Relaxed structures: Al6Sb5As

One point defect at a time was put into Al6Sb5As: As-on-Al antisite (site 2 of 6); Sb vacancy (site 2 of 5); Sb vacancy (site 4 of 5). The perfect cell has 24 atoms. Its lattice was held, and the atoms relaxed.

A neutral As-on-Al antisite (site 2 of 6) in Al6Sb5As (Pm), 24-atom cell, relaxed in PBEsol (VASP):
24
Lattice="7.4516 4.3089 0.004 -7.4516 4.3089 -0.004 0.0057 4.3089 10.5345" pbc="T T T"
Al -0.006 4.334 0.077
Al -0.006 8.593 0.077
Sb 3.768 6.463 2.641
Sb -0.019 4.304 2.721
Sb -3.687 6.463 2.698
Sb -0.019 8.623 2.721
Al 2.493 4.318 3.522
Al 2.493 8.609 3.522
Al -1.222 6.463 3.663
Al 6.217 6.463 3.686
As -1.251 6.463 6.131
Sb 2.49 4.314 6.17
As 6.207 6.463 6.168
Sb 2.49 8.613 6.17
Al -2.363 4.314 6.881
Al -2.363 8.613 6.881
Al 1.111 6.463 6.95
Al 1.132 10.772 6.966
Sb -2.406 8.546 9.545
Sb 5.046 8.69 9.549
Sb 1.095 6.463 9.609
Sb 1.228 10.772 9.643
Al -3.72 6.463 10.508
As 3.721 6.463 10.459

A neutral Sb vacancy (site 2 of 5) in Al6Sb5As (Pm), 24-atom cell, spin-polarized, relaxed in PBEsol (VASP):
23
Lattice="7.4516 4.3089 0.004 -7.4516 4.3089 -0.004 0.0057 4.3089 10.5345" pbc="T T T"
Al 7.352 4.309 0.061
Al 0.358 4.309 0.213
Sb -3.653 6.399 2.445
Sb 3.799 6.528 2.449
Sb -0.032 8.618 2.729
Sb -0.024 4.309 2.858
Al 2.608 4.309 3.391
Al -4.944 4.309 3.479
Al 6.147 6.411 3.744
Al -1.305 6.515 3.74
Sb 2.436 4.309 6.13
Sb 2.473 8.618 6.142
As 6.079 6.384 6.27
As -1.372 6.543 6.266
Al -2.379 4.309 6.949
Al 1.046 6.477 6.925
Al 1.046 10.759 6.925
Al -2.592 8.618 7.398
Sb 1.264 6.392 9.62
Sb 4.909 8.618 9.6
Sb 1.264 10.843 9.62
Al -3.526 6.771 10.21
Al -3.526 10.465 10.21

A neutral Sb vacancy (site 4 of 5) in Al6Sb5As (Pm), 24-atom cell, spin-polarized, relaxed in PBEsol (VASP):
23
Lattice="7.4516 4.3089 0.004 -7.4516 4.3089 -0.004 0.0057 4.3089 10.5345" pbc="T T T"
Al 3.677 2.232 0.049
Al -7.415 4.309 -0.002
Al 3.677 6.386 0.049
Sb -0.081 4.309 2.715
Sb -0.019 8.618 2.674
Sb 3.543 6.258 2.788
Sb -3.909 6.669 2.784
Al -4.927 4.309 3.455
Al 6.087 6.43 3.577
Al -1.365 6.497 3.573
Al 2.118 4.309 4.31
As -1.205 6.428 6.09
As 6.247 6.498 6.094
Sb 2.482 8.618 6.103
Al 1.283 6.224 6.626
Al -6.169 6.703 6.622
Al -2.405 4.309 6.923
Al -1.832 8.618 7.143
Sb 1.275 6.401 9.423
Sb 1.275 10.835 9.423
Sb 5.015 8.618 9.599
Sb -2.458 8.618 9.767
Al 0.135 8.618 10.48
